Relaxed structures: CdZnGe4O10

In CdZnGe4O10, every Ge atom was replaced by Si, Hf or W. Each began in the structure of CdZnGe4O10, and the atoms and the lattice relaxed within its symmetry.

CdZnW4O10 (Amm2), relaxed in PBEsol (VASP):
{"group": "Amm2", "cell": {"a": 10.68, "b": 3.455, "c": 11.905}, "sites": [["Cd", "2b", 0.5, 0, 0.1647], ["O", "2a", 0, 0, 0.2298], ["O", "2b", 0.5, 0, 0.8894], ["O", "4c", 0.1293, 0, 0.9317], ["O", "4c", 0.165, 0, 0.6528], ["O", "4c", 0.307, 0, 0.331], ["O", "4c", 0.3163, 0, 0.0471], ["W", "4c", 0.1222, 0, 0.0941], ["W", "4c", 0.3225, 0, 0.894], ["Zn", "2a", 0, 0, 0.8147]]}

CdZnHf4O10 (Amm2), held on the lattice of CdZnGe4O10, relaxed in r2SCAN (VASP):
{"group": "Amm2", "cell": {"a": 10.247, "b": 3.356, "c": 10.526}, "sites": [["Cd", "2b", 0.5, 0, 0.1796], ["Hf", "4c", 0.1745, 0, 0.1253], ["Hf", "4c", 0.3105, 0, 0.8691], ["O", "2a", 0, 0, 0.2187], ["O", "2b", 0.5, 0, 0.8201], ["O", "4c", 0.1278, 0, 0.9487], ["O", "4c", 0.178, 0, 0.7072], ["O", "4c", 0.3109, 0, 0.2854], ["O", "4c", 0.3538, 0, 0.0457], ["Zn", "2a", 0, 0, 0.8187]]}

CdZnHf4O10 (Amm2), held on the lattice of CdZnGe4O10, relaxed in PBEsol (VASP):
{"group": "Amm2", "cell": {"a": 10.216, "b": 3.416, "c": 10.363}, "sites": [["Cd", "2b", 0.5, 0, 0.1815], ["Hf", "4c", 0.1742, 0, 0.1263], ["Hf", "4c", 0.3102, 0, 0.868], ["O", "2a", 0, 0, 0.2222], ["O", "2b", 0.5, 0, 0.8168], ["O", "4c", 0.1275, 0, 0.9479], ["O", "4c", 0.1787, 0, 0.7048], ["O", "4c", 0.3085, 0, 0.2878], ["O", "4c", 0.3542, 0, 0.0466], ["Zn", "2a", 0, 0, 0.8168]]}
